Relaxed structures: MgSn2HgTe4

In MgSn2HgTe4, every Hg atom was replaced by Zn or Cd. Each began in the structure of MgSn2HgTe4, and the atoms and the lattice relaxed within its symmetry.

MgSn2ZnTe4 (P2/m), unstable to distortion according to a learned potential, relaxed in PBEsol (VASP):
{"group": "P2/m", "cell": {"a": 7.411, "b": 4.272, "c": 7.411, "beta": 109.62}, "sites": [["Mg", "1a", 0, 0, 0], ["Sn", "1e", 0.5, 0.5, 0], ["Sn", "1g", 0.5, 0, 0.5], ["Te", "2m", 0.2232, 0, 0.7361], ["Te", "2n", 0.2271, 0.5, 0.2465], ["Zn", "1f", 0, 0.5, 0.5]]}
